Relaxed structures: SnZnO2

In SnZnO2, every Zn atom was replaced by Mg or Cd. Each began in the structure of SnZnO2, and the atoms and the lattice relaxed within its symmetry.

SnMgO2 (Cm), relaxed in PBE+D3(BJ) (VASP):
{"group": "Cm", "cell": {"a": 14.247, "b": 5.438, "c": 5.339, "beta": 99.46}, "sites": [["Mg", "2a", 0.1477, 0, 0.9119], ["Mg", "2a", 0.1922, 0.5, 0.7433], ["Mg", "2a", 0.3548, 0, 0.074], ["O", "4b", 0.0842, 0.2501, 0.6532], ["O", "4b", 0.2514, 0.2518, 0.0002], ["O", "4b", 0.4184, 0.2515, 0.333], ["Sn", "2a", 0.0392, 0, 0.3393], ["Sn", "2a", 0.2917, 0.5, 0.3057], ["Sn", "2a", 0.4664, 0, 0.653]]}

SnCdO2 (Cm), relaxed in PBE+D3(BJ) (VASP):
{"group": "Cm", "cell": {"a": 14.788, "b": 5.578, "c": 5.546, "beta": 100.08}, "sites": [["Cd", "2a", 0.1333, 0, 0.9923], ["Cd", "2a", 0.2061, 0.5, 0.6872], ["Cd", "2a", 0.3678, 0, 0.0038], ["O", "4b", 0.0763, 0.2508, 0.654], ["O", "4b", 0.2527, 0.2575, 0.0143], ["O", "4b", 0.4187, 0.2592, 0.3424], ["Sn", "2a", 0.0347, 0, 0.3716], ["Sn", "2a", 0.2957, 0.5, 0.2922], ["Sn", "2a", 0.4672, 0, 0.6313]]}

SnCdO2 (Cm), held on the lattice of SnZnO2, relaxed in PBE+D3(BJ) (VASP):
{"group": "Cm", "cell": {"a": 14.026, "b": 5.412, "c": 5.209, "beta": 98.02}, "sites": [["Cd", "2a", 0.1308, 0, 0.9839], ["Cd", "2a", 0.2078, 0.5, 0.6909], ["Cd", "2a", 0.3683, 0, 0.0043], ["O", "4b", 0.0784, 0.2509, 0.6502], ["O", "4b", 0.2512, 0.2557, 0.0188], ["O", "4b", 0.4179, 0.2579, 0.3425], ["Sn", "2a", 0.0358, 0, 0.3612], ["Sn", "2a", 0.2951, 0.5, 0.3014], ["Sn", "2a", 0.467, 0, 0.6354]]}
